Trigonal PdCuSi4 from first principles

PdCuSi4 was built from CoCuSi4 (R-3m; itself made from NiSi2 by substitution) by replacing Co by Pd.

Method
Structure relaxed by PBE in the program VASP. Relaxed separately: the machine-learned potential SevenNet-0, r2SCAN (our DFT code) and PBEsol (our DFT code).

Computing times, on virtual CPUs of a shared Intel Xeon (Granite Rapids) server
Method | k-points | One run
PBE (VASP) | 11×11×11 | not given
PBEsol (our DFT code) | 11×11×11 | 20 s on 1 CPU
r2SCAN (our DFT code) | 11×11×11 | 1.9 min on 1 CPU
SevenNet-0 | n/a | under 1 s on 1 CPU
One run is the wall time to compute the 6-atom cell from scratch, at fixed geometry with those k-points, plus any analysis of its bands, orbitals and charges, which differs between methods.

A machine-learned potential finds that this structure, once disturbed, distorts and gains at least 16 meV per atom. The density of states is a broadened average over interpolated bands, and can be 20% or more from the value at the Fermi level itself.

Structure
The crystal is trigonal (R-3m). Its primitive cell in POSCAR format:
PdCuSi4
1.0
2.0633 1.1913 6.4061
-2.0633 1.1913 6.4061
0 -2.3825 6.4061
Si Pd Cu
4 1 1
Direct
0.3745 0.3745 0.3745
0.1307 0.1307 0.1307
0.8693 0.8693 0.8693
0.6255 0.6255 0.6255
0 0 0
0.5 0.5 0.5

Properties
Property | PBE | SevenNet-0 | r2SCAN | PBEsol
Formation energy (eV/atom) | −0.005 | −0.126 | 0.043 | −0.093
Volume per atom (Å³) | 15.75 | 15.39 | 15.33 | 15.22
Bulk modulus (GPa) | n/a | 112 | n/a | n/a
Density of states at E_F (states/eV per atom) | 0.29 | n/a | 0.26 | 0.28

It has no band gap in PBE.

Stability
At 0 K, SevenNet-0 finds no imaginary vibration in a supercell of 48 atoms.